Relaxed structures: Li2AgF3

In Li2AgF3, every Li atom was replaced by Cu, In or Hg. Each began in the structure of Li2AgF3, and the atoms and the lattice relaxed within its symmetry.

Li2AgF3 (P-3m1), unstable to distortion according to a learned potential, relaxed in PBEsol (Quantum ESPRESSO):
{"group": "P-3m1", "cell": {"a": 2.903, "c": 8.12}, "sites": [["Ag", "1a", 0, 0, 0], ["F", "1b", 0, 0, 0.5], ["F", "2d", "1/3", "2/3", 0.223], ["Li", "2d", "1/3", "2/3", 0.6418]]}

Cu2AgF3 (P-3m1), spin-polarized, unstable to distortion according to a learned potential, relaxed in PBEsol (Quantum ESPRESSO):
{"group": "P-3m1", "cell": {"a": 2.929, "c": 9.643}, "sites": [["Ag", "1a", 0, 0, 0], ["Cu", "2d", "1/3", "2/3", 0.6551], ["F", "1b", 0, 0, 0.5], ["F", "2d", "1/3", "2/3", 0.2163]]}

In2AgF3 (P-3m1), held on the lattice of Li2AgF3, relaxed in PBEsol (Quantum ESPRESSO):
{"group": "P-3m1", "cell": {"a": 2.903, "c": 8.119}, "sites": [["Ag", "1a", 0, 0, 0], ["F", "1b", 0, 0, 0.5], ["F", "2d", "1/3", "2/3", 0.1527], ["In", "2d", "1/3", "2/3", 0.6769]]}
